Relaxed structures: Nb3Ru

The crystal structure of Nb3Ru was changed from P4/mmm to Immm, Pm-3n or Fm-3m. The composition was held, and the atoms and the lattice relaxed within each structure's symmetry.

Nb3Ru (P4/mmm), relaxed in WC (GPAW):
{"group": "P4/mmm", "cell": {"a": 4.526, "c": 3.196}, "sites": [["Nb", "1a", 0, 0, 0], ["Nb", "2e", 0, 0.5, 0.5], ["Ru", "1c", 0.5, 0.5, 0]]}

Nb3Ru (P4/mmm), relaxed in SCAN+rVV10 (VASP):
{"group": "P4/mmm", "cell": {"a": 4.535, "c": 3.206}, "sites": [["Nb", "1a", 0, 0, 0], ["Nb", "2e", 0, 0.5, 0.5], ["Ru", "1c", 0.5, 0.5, 0]]}

Nb3Ru (Immm), relaxed in WC (GPAW):
{"group": "Immm", "cell": {"a": 3.2, "b": 4.52, "c": 9.09}, "sites": [["Nb", "2a", 0, 0, 0], ["Nb", "4j", 0, 0.5, 0.247], ["Ru", "2c", 0, 0, 0.5]]}

Nb3Ru (Immm), relaxed in SCAN+rVV10 (VASP):
{"group": "Immm", "cell": {"a": 3.208, "b": 4.524, "c": 9.123}, "sites": [["Nb", "2a", 0, 0, 0], ["Nb", "4j", 0, 0.5, 0.2464], ["Ru", "2c", 0, 0, 0.5]]}

Nb3Ru (Pm-3n), relaxed in WC (GPAW):
{"group": "Pm-3n", "cell": {"a": 5.106}, "sites": [["Nb", "6c", 0, 0.5, 0.25], ["Ru", "2a", 0, 0, 0]]}

Nb3Ru (Pm-3n), relaxed in SCAN+rVV10 (VASP):
{"group": "Pm-3n", "cell": {"a": 5.117}, "sites": [["Nb", "6c", 0, 0.5, 0.25], ["Ru", "2a", 0, 0, 0]]}

Nb3Ru (Fm-3m), relaxed in WC (GPAW):
{"group": "Fm-3m", "cell": {"a": 6.389}, "sites": [["Nb", "4a", 0, 0, 0], ["Nb", "8c", 0.25, 0.25, 0.25], ["Ru", "4b", 0, 0, 0.5]]}

Nb3Ru (Fm-3m), relaxed in SCAN+rVV10 (VASP):
{"group": "Fm-3m", "cell": {"a": 6.401}, "sites": [["Nb", "4a", 0, 0, 0], ["Nb", "8c", 0.25, 0.25, 0.25], ["Ru", "4b", 0, 0, 0.5]]}
